Relaxed structures: AlTaO4

Hydrostatic pressure was applied to AlTaO4. The atoms and the lattice relaxed at each pressure.

AlTaO4 (P-4m2), at 1.5 GPa, relaxed in PBEsol (VASP):
{"group": "P-4m2", "cell": {"a": 3.38, "c": 5.088}, "sites": [["Al", "1a", 0, 0, 0], ["O", "2g", 0, 0.5, 0.1738], ["O", "2g", 0, 0.5, 0.6745], ["Ta", "1c", 0.5, 0.5, 0.5]]}

AlTaO4 (P-4m2), at 6 GPa, relaxed in PBEsol (VASP):
{"group": "P-4m2", "cell": {"a": 3.363, "c": 5.033}, "sites": [["Al", "1a", 0, 0, 0], ["O", "2g", 0, 0.5, 0.1755], ["O", "2g", 0, 0.5, 0.6781], ["Ta", "1c", 0.5, 0.5, 0.5]]}
